Orthorhombic Zr4MnFeZn2 from first principles

This crystal was modelled from Ti2FeZn (P4/mmm) by replacing Ti by Nb, then replacing Nb by Zr, then making a 2 + 2 superlattice of Fe and Mn (110) planes.

Method
r2SCAN: meta-GGA DFT (VASP), gave the structure
PBEsol: plane-wave DFT (GPAW), relaxed for itself
SevenNet-l3i5: machine-learned potential, relaxed for itself

Computing times, on virtual CPUs of a shared Intel Xeon server
Method | k-points | One run
r2SCAN (VASP) | 7×5×3 | not given
PBEsol (GPAW) | 7×5×3 | 4.8 min on 8 CPUs
SevenNet-l3i5 | n/a | under 1 s on 1 CPU
One run is the wall time to compute the 16-atom cell from scratch, at fixed geometry with those k-points, plus any analysis of its bands, orbitals and charges, which differs between methods.

The properties listed below are for a state with no moment on Fe or Mn. The formation energy's elemental references include antiferromagnetic fcc Mn. Optical values are for the mean permittivity over polarisations, from direct transitions, broadened by 0.1 eV or more, and lack excitons, local fields and phonons. They have a k-mesh of their own (10×8×4), which can leave them a few per cent off. Free electrons have Gaussian fillings of 0.2 eV here, and an assumed damping of 0.1 eV. In tests on known metals, the reflectance of orange or red light was typically 5 points off, but up to 30 in coloured ones such as copper and gold. In tests on known crystals, the index and extinction at 193 nm were typically 0.1 off, and at times 0.6.

Structure
The crystal is orthorhombic (Pmma). Its primitive cell in extended XYZ format, in Å:
16
Lattice="0 -4.5547 0 -6.622 0 0 0 0 -9.1102" pbc="T T T"
Zr -1.552 0 -9.106
Zr -1.559 0 -4.56
Zr -1.559 -2.277 -2.273
Zr -1.552 -2.277 -6.837
Zr -5.07 0 -9.106
Zr -5.063 0 -4.56
Zr -5.063 -2.277 -2.273
Zr -5.07 -2.277 -6.837
Mn 0 -2.277 -0.017
Mn 0 0 -6.816
Fe 0 -2.277 -4.541
Fe 0 0 -2.291
Zn -3.311 -2.277 -9.108
Zn -3.311 -2.277 -4.558
Zn -3.311 0 -2.275
Zn -3.311 0 -6.835

Properties
Formation energy (eV/atom): r2SCAN gives −0.136, PBEsol gives −0.227, SevenNet-l3i5 gives −0.269
Volume per atom (Å³): r2SCAN gives 17.17, PBEsol gives 16.64, SevenNet-l3i5 gives 17.72
Reflectance at 589 nm (%): r2SCAN gives 55.3, PBEsol gives 55.7
Refractive index at 589 nm: r2SCAN gives 3.85, PBEsol gives 3.39
Extinction coefficient at 193 nm: r2SCAN gives 2.31, PBEsol gives 2.22

It has no band gap in r2SCAN.

Stability
At 0 K, SevenNet-l3i5 finds it unstable against strain.